Relaxed structures: Ta2Nb2AsP3

The amount of Mo in Ta2Nb2AsP3 was varied, by putting it in place of one Ta atom (site 2 of 4) in cells of 32 and 16 atoms. In each cell the atoms and the lattice relaxed.

Ta2Nb2AsP3 (Cm), relaxed in PBEsol:
{"group": "Cm", "cell": {"a": 11.832, "b": 3.341, "c": 13.403, "beta": 106.4}, "sites": [["As", "2a", 0.083, 0, 0.2699], ["As", "2a", 0.331, 0.5, 0.3331], ["Nb", "2a", 0.0032, 0.5, 0.3812], ["Nb", "2a", 0.2498, 0, 0.445], ["Nb", "2a", 0.2501, 0, 0.9356], ["Nb", "2a", 0.4997, 0, 0.6275], ["P", "2a", 0.0823, 0, 0.7711], ["P", "2a", 0.0823, 0, 0.5248], ["P", "2a", 0.0825, 0, 0.0171], ["P", "2a", 0.3326, 0.5, 0.5869], ["P", "2a", 0.3328, 0.5, 0.8329], ["P", "2a", 0.3331, 0.5, 0.0791], ["Ta", "2a", 0.2499, 0, 0.6892], ["Ta", "2a", 0.2504, 0, 0.1798], ["Ta", "2a", 0.4988, 0, 0.1183], ["Ta", "2a", 0.4995, 0, 0.8737]]}

Mo substituting for Ta (site 2 of 4) in Ta2Nb2AsP3 (Cm), 12.5% Mo, relaxed in PBEsol:
32
Lattice="-5.8984 1.6708 0.0147 0.0002 6.6837 0.0001 -2.1644 -1.6711 -12.8175" pbc="T T T"
P -7.158 -0.002 -12.565
P -7.168 3.344 -12.576
P -4.444 1.659 -11.779
P -4.451 5.024 -11.781
Ta -2.629 -0.012 -11.298
Ta -2.627 3.354 -11.289
Mo -5.782 0.002 -10.522
Ta -5.782 3.34 -10.502
As -2.195 1.668 -9.366
As -2.172 5.015 -9.368
As -5.399 1.654 -8.563
As -5.398 5.029 -8.567
Nb -3.541 -0.002 -7.929
Nb -3.541 3.343 -7.94
Nb -6.777 3.342 -7.119
Nb -6.771 6.683 -7.101
P -3.148 1.674 -6.094
P -3.148 5.009 -6.091
P -6.326 1.672 -5.286
P -6.326 5.011 -5.286
Nb -4.506 3.341 -4.764
Nb -4.503 6.684 -4.764
Ta -1.787 1.671 -3.982
Ta -1.787 5.013 -3.98
P -4.069 1.671 -2.919
P -4.073 5.013 -2.92
P -1.351 3.341 -2.134
P -1.35 6.684 -2.133
Ta -5.431 3.34 -1.597
Ta -5.432 6.685 -1.598
Nb -2.709 1.672 -0.799
Nb -2.72 5.012 -0.802

Mo substituting for Ta (site 2 of 4) in Ta2Nb2AsP3 (Cm), 25% Mo, relaxed in PBEsol:
16
Lattice="0 -3.3363 0 -5.8874 1.6682 0.0138 -2.1621 1.6682 -12.7958" pbc="T T T"
P -7.16 0 -12.535
P -4.464 1.668 -11.746
Ta -2.639 0 -11.272
Mo -5.779 0 -10.501
As -2.173 -1.668 -9.362
As -5.385 1.668 -8.577
Nb -3.528 0 -7.93
Nb -6.755 0 -7.111
P -3.137 -1.668 -6.087
P -6.309 1.668 -5.283
Nb -4.491 0 -4.755
Ta -1.78 -1.668 -3.974
P -4.061 -1.668 -2.909
P -1.35 0 -2.124
Ta -5.421 0 -1.588
Nb -2.711 -1.668 -0.781
